Relaxed structures: VCr7

In VCr7, every V atom was replaced by Mn, Nb, Mo or Ta. Each began in the structure of VCr7, and the atoms and the lattice relaxed within its symmetry.

VCr7 (I4/mmm), relaxed in AM05 (VASP):
{"group": "I4/mmm", "cell": {"a": 3.993, "c": 11.313}, "sites": [["Cr", "2b", 0, 0, 0.5], ["Cr", "4e", 0, 0, 0.2498], ["Cr", "8g", 0, 0.5, 0.1261], ["V", "2a", 0, 0, 0]]}

VCr7 (I4/mmm), relaxed in r2SCAN-L (VASP):
{"group": "I4/mmm", "cell": {"a": 4.017, "c": 11.385}, "sites": [["Cr", "2b", 0, 0, 0.5], ["Cr", "4e", 0, 0, 0.2497], ["Cr", "8g", 0, 0.5, 0.1265], ["V", "2a", 0, 0, 0]]}

VCr7 (I4/mmm), relaxed in HSE03 (our DFT code):
{"group": "I4/mmm", "cell": {"a": 3.999, "c": 11.316}, "sites": [["Cr", "2b", 0, 0, 0.5], ["Cr", "4e", 0, 0, 0.2494], ["Cr", "8g", 0, 0.5, 0.1266], ["V", "2a", 0, 0, 0]]}

MnCr7 (I4/mmm), spin-polarized, relaxed in PBEsol (our DFT code) (doubtful):
{"group": "I4/mmm", "cell": {"a": 3.975, "c": 11.244}, "sites": [["Cr", "2b", 0, 0, 0.5], ["Cr", "4e", 0, 0, 0.2498], ["Cr", "8g", 0, 0.5, 0.1252], ["Mn", "2a", 0, 0, 0]]}

MnCr7 (I4/mmm), spin-polarized, relaxed in r2SCAN+rVV10 (our DFT code) (doubtful):
{"group": "I4/mmm", "cell": {"a": 4.181, "c": 11.811}, "sites": [["Cr", "2b", 0, 0, 0.5], ["Cr", "4e", 0, 0, 0.2501], ["Cr", "8g", 0, 0.5, 0.1257], ["Mn", "2a", 0, 0, 0]]}

NbCr7 (I4/mmm), relaxed in PBEsol (our DFT code):
{"group": "I4/mmm", "cell": {"a": 4.068, "c": 11.563}, "sites": [["Cr", "2b", 0, 0, 0.5], ["Cr", "4e", 0, 0, 0.251], ["Cr", "8g", 0, 0.5, 0.1298], ["Nb", "2a", 0, 0, 0]]}

NbCr7 (I4/mmm), relaxed in r2SCAN-L (VASP):
{"group": "I4/mmm", "cell": {"a": 4.088, "c": 11.629}, "sites": [["Cr", "2b", 0, 0, 0.5], ["Cr", "4e", 0, 0, 0.2509], ["Cr", "8g", 0, 0.5, 0.1304], ["Nb", "2a", 0, 0, 0]]}

NbCr7 (I4/mmm), relaxed in r2SCAN+rVV10 (our DFT code):
{"group": "I4/mmm", "cell": {"a": 4.082, "c": 11.604}, "sites": [["Cr", "2b", 0, 0, 0.5], ["Cr", "4e", 0, 0, 0.2509], ["Cr", "8g", 0, 0.5, 0.13], ["Nb", "2a", 0, 0, 0]]}

NbCr7 (I4/mmm), relaxed in HSE03 (our DFT code):
{"group": "I4/mmm", "cell": {"a": 4.071, "c": 11.564}, "sites": [["Cr", "2b", 0, 0, 0.5], ["Cr", "4e", 0, 0, 0.2503], ["Cr", "8g", 0, 0.5, 0.1303], ["Nb", "2a", 0, 0, 0]]}

NbCr7 (I4/mmm), relaxed in HSE06 (our DFT code):
{"group": "I4/mmm", "cell": {"a": 4.069, "c": 11.555}, "sites": [["Cr", "2b", 0, 0, 0.5], ["Cr", "4e", 0, 0, 0.2503], ["Cr", "8g", 0, 0.5, 0.1303], ["Nb", "2a", 0, 0, 0]]}

MoCr7 (I4/mmm), relaxed in PBEsol (our DFT code):
{"group": "I4/mmm", "cell": {"a": 4.045, "c": 11.462}, "sites": [["Cr", "2b", 0, 0, 0.5], ["Cr", "4e", 0, 0, 0.2511], ["Cr", "8g", 0, 0.5, 0.1282], ["Mo", "2a", 0, 0, 0]]}

MoCr7 (I4/mmm), relaxed in r2SCAN-L (VASP):
{"group": "I4/mmm", "cell": {"a": 4.064, "c": 11.521}, "sites": [["Cr", "2b", 0, 0, 0.5], ["Cr", "4e", 0, 0, 0.2511], ["Cr", "8g", 0, 0.5, 0.1287], ["Mo", "2a", 0, 0, 0]]}

MoCr7 (I4/mmm), relaxed in r2SCAN+rVV10 (our DFT code):
{"group": "I4/mmm", "cell": {"a": 4.059, "c": 11.494}, "sites": [["Cr", "2b", 0, 0, 0.5], ["Cr", "4e", 0, 0, 0.2511], ["Cr", "8g", 0, 0.5, 0.1282], ["Mo", "2a", 0, 0, 0]]}

MoCr7 (I4/mmm), relaxed in HSE03 (our DFT code):
{"group": "I4/mmm", "cell": {"a": 4.048, "c": 11.448}, "sites": [["Cr", "2b", 0, 0, 0.5], ["Cr", "4e", 0, 0, 0.2508], ["Cr", "8g", 0, 0.5, 0.1283], ["Mo", "2a", 0, 0, 0]]}

MoCr7 (I4/mmm), relaxed in HSE06 (our DFT code):
{"group": "I4/mmm", "cell": {"a": 4.046, "c": 11.443}, "sites": [["Cr", "2b", 0, 0, 0.5], ["Cr", "4e", 0, 0, 0.2508], ["Cr", "8g", 0, 0.5, 0.1283], ["Mo", "2a", 0, 0, 0]]}

TaCr7 (I4/mmm), relaxed in PBEsol (our DFT code):
{"group": "I4/mmm", "cell": {"a": 4.069, "c": 11.584}, "sites": [["Cr", "2b", 0, 0, 0.5], ["Cr", "4e", 0, 0, 0.2504], ["Cr", "8g", 0, 0.5, 0.1303], ["Ta", "2a", 0, 0, 0]]}

TaCr7 (I4/mmm), relaxed in AM05 (VASP):
{"group": "I4/mmm", "cell": {"a": 4.063, "c": 11.566}, "sites": [["Cr", "2b", 0, 0, 0.5], ["Cr", "4e", 0, 0, 0.2504], ["Cr", "8g", 0, 0.5, 0.1304], ["Ta", "2a", 0, 0, 0]]}

TaCr7 (I4/mmm), relaxed in r2SCAN-L (VASP):
{"group": "I4/mmm", "cell": {"a": 4.089, "c": 11.652}, "sites": [["Cr", "2b", 0, 0, 0.5], ["Cr", "4e", 0, 0, 0.2503], ["Cr", "8g", 0, 0.5, 0.131], ["Ta", "2a", 0, 0, 0]]}

TaCr7 (I4/mmm), relaxed in r2SCAN+rVV10 (our DFT code):
{"group": "I4/mmm", "cell": {"a": 4.082, "c": 11.621}, "sites": [["Cr", "2b", 0, 0, 0.5], ["Cr", "4e", 0, 0, 0.2502], ["Cr", "8g", 0, 0.5, 0.1304], ["Ta", "2a", 0, 0, 0]]}

TaCr7 (I4/mmm), relaxed in HSE03 (our DFT code):
{"group": "I4/mmm", "cell": {"a": 4.075, "c": 11.584}, "sites": [["Cr", "2b", 0, 0, 0.5], ["Cr", "4e", 0, 0, 0.2498], ["Cr", "8g", 0, 0.5, 0.1309], ["Ta", "2a", 0, 0, 0]]}

TaCr7 (I4/mmm), relaxed in HSE06 (our DFT code):
{"group": "I4/mmm", "cell": {"a": 4.073, "c": 11.576}, "sites": [["Cr", "2b", 0, 0, 0.5], ["Cr", "4e", 0, 0, 0.2498], ["Cr", "8g", 0, 0.5, 0.1309], ["Ta", "2a", 0, 0, 0]]}
